Relaxed structures: ZnP2

In ZnP2, a fraction x of the P atoms was replaced by As. Every composition used one cell of 12 atoms with 8 of these sites, and the atoms and the lattice relaxed.

ZnP2 (Pna21), relaxed in r2SCAN (VASP):
{"group": "Pna2_1", "cell": {"a": 9.219, "b": 5.102, "c": 5.0}, "sites": [["P", "4a", 0.0036, 0.259, 0.8442], ["P", "4a", 0.1316, 0.5689, 0.6641], ["Zn", "4a", 0.1481, 0.9024, 0.9998]]}

Zn4AsP7 (P1), relaxed in PBEsol (VASP):
12
Lattice="9.235 -0.0036 0.0017 -0.002 5.1213 -0.0015 0.0009 -0.0015 5.0182" pbc="T T T"
Zn 1.432 4.556 0.027
P 3.412 0.365 0.835
P 7.971 2.234 0.883
P 9.2 3.823 1.721
P 4.584 3.882 1.721
Zn 7.813 0.483 2.465
Zn 3.256 2.07 2.498
P 1.252 2.963 3.305
P 5.826 4.751 3.338
P 4.65 1.24 4.227
As 0.034 1.266 4.236
Zn 5.974 3.063 5.017

Zn4As5P3 (P1), relaxed in PBEsol (VASP):
12
Lattice="9.539 0.0003 0.0018 0.0002 5.2566 0.0019 0.0009 0.0019 5.2034" pbc="T T T"
Zn 1.304 4.772 0.019
Zn 6.154 3.177 0.053
As 3.413 0.358 0.911
As 8.235 2.225 0.875
P 4.741 3.933 1.763
P 9.513 3.926 1.763
Zn 8.23 0.467 2.613
Zn 3.396 2.163 2.569
As 6.117 4.827 3.442
As 1.309 3.03 3.471
P 0.028 1.323 4.358
As 4.799 1.35 4.369

Zn4As7P (P1), relaxed in PBEsol (VASP):
12
Lattice="9.6193 0.0012 0.0017 0.0007 5.3348 0.0021 0.0009 0.0021 5.2932" pbc="T T T"
Zn 6.173 3.217 0.049
Zn 1.434 4.783 0.002
As 3.473 0.382 0.937
As 8.242 2.26 0.905
P 4.783 4.006 1.788
As 9.592 4.043 1.795
Zn 8.182 0.532 2.64
Zn 3.458 2.203 2.609
As 1.383 3.075 3.545
As 6.137 4.882 3.512
As 0.029 1.285 4.435
As 4.839 1.357 4.439

ZnAs2 (Pna21), relaxed in r2SCAN (VASP):
{"group": "Pna2_1", "cell": {"a": 9.682, "b": 5.393, "c": 5.359}, "sites": [["As", "4a", 0.0027, 0.2453, 0.8383], ["As", "4a", 0.1409, 0.5769, 0.6706], ["Zn", "4a", 0.1469, 0.9, 0.9991]]}

ZnAs2 (Pna21), relaxed in PBEsol (VASP):
{"group": "Pna2_1", "cell": {"a": 9.664, "b": 5.375, "c": 5.336}, "sites": [["As", "4a", 0.0029, 0.2431, 0.8379], ["As", "4a", 0.1419, 0.578, 0.6712], ["Zn", "4a", 0.1472, 0.8995, 0.999]]}
